Relaxed structures: InAs

In InAs, one In atom in 16 was replaced by Mo, Ag or Sb. All runs used one cell of 32 atoms, in which the atoms and the lattice relaxed.

Mo substituting for In in InAs (F-43m), 1 in 16, relaxed in r2SCAN (VASP):
{"group": "I-43m", "cell": {"a": 12.185}, "sites": [["As", "8c", 0.1162, 0.1162, 0.8838], ["As", "24g", 0.1247, 0.3741, 0.6259], ["In", "6b", 0, 0, 0.5], ["In", "24g", 0.0002, 0.2483, 0.2483], ["Mo", "2a", 0, 0, 0]]}

Mo substituting for In in InAs (F-43m), 1 in 16, relaxed in PBEsol (Quantum ESPRESSO):
{"group": "I-43m", "cell": {"a": 12.135}, "sites": [["As", "8c", 0.1156, 0.1156, 0.8844], ["As", "24g", 0.1248, 0.3741, 0.6259], ["In", "6b", 0, 0, 0.5], ["In", "24g", 0.0001, 0.2482, 0.7518], ["Mo", "2a", 0, 0, 0]]}

Mo substituting for In in InAs (F-43m), 1 in 16, relaxed in LDA (SIESTA):
{"group": "I-43m", "cell": {"a": 12.083}, "sites": [["As", "8c", 0.1159, 0.1159, 0.8841], ["As", "24g", 0.1249, 0.3741, 0.6259], ["In", "6b", 0, 0, 0.5], ["In", "24g", 0.0002, 0.2482, 0.7518], ["Mo", "2a", 0, 0, 0]]}

Ag substituting for In in InAs (F-43m), 1 in 16, relaxed in r2SCAN (VASP):
{"group": "I-43m", "cell": {"a": 12.178}, "sites": [["Ag", "2a", 0, 0, 0], ["As", "8c", 0.1208, 0.1208, 0.8792], ["As", "24g", 0.1248, 0.1248, 0.3738], ["In", "6b", 0, 0, 0.5], ["In", "24g", 0.0025, 0.2484, 0.7516]]}

Ag substituting for In in InAs (F-43m), 1 in 16, relaxed in PBEsol (Quantum ESPRESSO):
{"group": "I-43m", "cell": {"a": 12.141}, "sites": [["Ag", "2a", 0, 0, 0], ["As", "8c", 0.12, 0.12, 0.88], ["As", "24g", 0.1248, 0.1248, 0.3736], ["In", "6b", 0, 0, 0.5], ["In", "24g", 0.0026, 0.2484, 0.7516]]}

Ag substituting for In in InAs (F-43m), 1 in 16, relaxed in LDA (SIESTA):
{"group": "I-43m", "cell": {"a": 12.088}, "sites": [["Ag", "2a", 0, 0, 0], ["As", "8c", 0.1201, 0.1201, 0.8799], ["As", "24g", 0.1249, 0.1249, 0.3737], ["In", "6b", 0, 0, 0.5], ["In", "24g", 0.0024, 0.2483, 0.7517]]}

Sb substituting for In in InAs (F-43m), 1 in 16, relaxed in r2SCAN (VASP):
{"group": "I-43m", "cell": {"a": 12.285}, "sites": [["As", "8c", 0.1308, 0.1308, 0.8692], ["As", "24g", 0.1241, 0.1241, 0.3747], ["In", "6b", 0, 0, 0.5], ["In", "24g", 0.0004, 0.252, 0.252], ["Sb", "2a", 0, 0, 0]]}

Sb substituting for In in InAs (F-43m), 1 in 16, relaxed in PBEsol (Quantum ESPRESSO):
{"group": "I-43m", "cell": {"a": 12.238}, "sites": [["As", "8c", 0.1304, 0.1304, 0.8696], ["As", "24g", 0.1242, 0.1242, 0.3748], ["In", "6b", 0, 0, 0.5], ["In", "24g", 0.0007, 0.2519, 0.2519], ["Sb", "2a", 0, 0, 0]]}

Sb substituting for In in InAs (F-43m), 1 in 16, relaxed in LDA (VASP):
{"group": "I-43m", "cell": {"a": 12.135}, "sites": [["As", "8c", 0.1309, 0.1309, 0.8691], ["As", "24g", 0.1242, 0.1242, 0.3747], ["In", "6b", 0, 0, 0.5], ["In", "24g", 0.0006, 0.252, 0.252], ["Sb", "2a", 0, 0, 0]]}
